Tb2Fe11Ni6 (R-3m)

The starting structure is that of Pr2Fe17 (R-3m), with Pr replaced by Tb, and the Fe on one of its sites replaced by Ni.

Method
VASP relaxed the atoms and the lattice in PBE, with PBE PAW potentials (Fe_pv, Ni_pv, Tb_3), a 520 eV cutoff, Gaussian smearing of 0.1 eV and 4×4×4 k-points along the computed cell's own vectors. The spins are collinear and spin–orbit coupling is left out, so no moment has an orbital part. An atom's moment is the part within a sphere round it, so the atoms' moments needn't add up to the cell's. In a test, such moments on V to Ni lay typically 0.2 to 0.4 μB from measured ordered moments.

Computing times, on virtual CPUs of a shared Intel Xeon server
Method | k-points | Work | Runs | Total CPU time
PBE (VASP) | 4×4×4 | 1 cell of 19 atoms, relaxed | 2 | 70 min
A total includes any relaxation, mostly from another method's geometry, and further runs for band edges, spin states, other properties or references, whose cells and meshes can differ.

The 4f electrons of Tb are frozen in the core, as in Tb³⁺, so no computed moment includes theirs. By Hund's rules the free ion has 9 μB, from spin and orbit together, and a crystal's field can lower that. The PBE formation energy is against the pure elements, each relaxed by the same method, and has no fitted corrections. In a test on known compounds, such values lay typically 0.05 eV per atom from measured enthalpies, and over 0.18 in one case of ten. It doesn't show whether the crystal is stable against other compounds.

Structure
The crystal is trigonal (R-3m). Its 19-atom cell in extended XYZ format, in Å:
19
Lattice="4.195 2.422 4.1084 -4.195 2.422 4.1084 0 -4.8439 4.1084" pbc="T T T"
Fe -2.108 1.217 6.289
Fe 0 -2.434 6.289
Fe 0 0 1.174
Fe 0 0 11.151
Fe -2.097 1.211 2.054
Fe 2.097 1.211 2.054
Fe 0 -2.422 2.054
Fe 0 2.434 6.036
Fe 2.108 -1.217 6.036
Fe -2.108 -1.217 6.036
Fe 2.108 1.217 6.289
Ni 1.222 -2.728 4.108
Ni -2.973 0.306 4.108
Ni 1.752 2.422 4.108
Ni 2.973 0.306 4.108
Ni -1.222 -2.728 4.108
Ni -1.752 2.422 4.108
Tb 0 0 8.142
Tb 0 0 4.183

Spin moments in μB, without the 4f electrons of Tb, in the same order of atoms:
PBE: 2.39 2.39 2.54 2.54 2.31 2.31 2.31 2.39 2.39 2.39 2.39 0.65 0.65 0.65 0.65 0.65 0.65 −0.34 −0.34

Results
Net spin moment of the 19-atom cell, without the 4f electrons of Tb: PBE gives 28.86 μB
Formation energy: PBE gives −0.084 eV/atom
Volume: PBE gives 13.18 Å³ per atom

In PBE the state given has parallel spins, and no gap or one of under 0.1 eV. Its spins started with sizes of 3 μB on Fe and 1.5 μB on Ni. The crystal was relaxed from a start with parallel spins. No other order was tried, so the true one is left open. The relaxation kept the symmetry of the atoms and their starting spins. Any distortions of under 0.02 Å were then averaged out.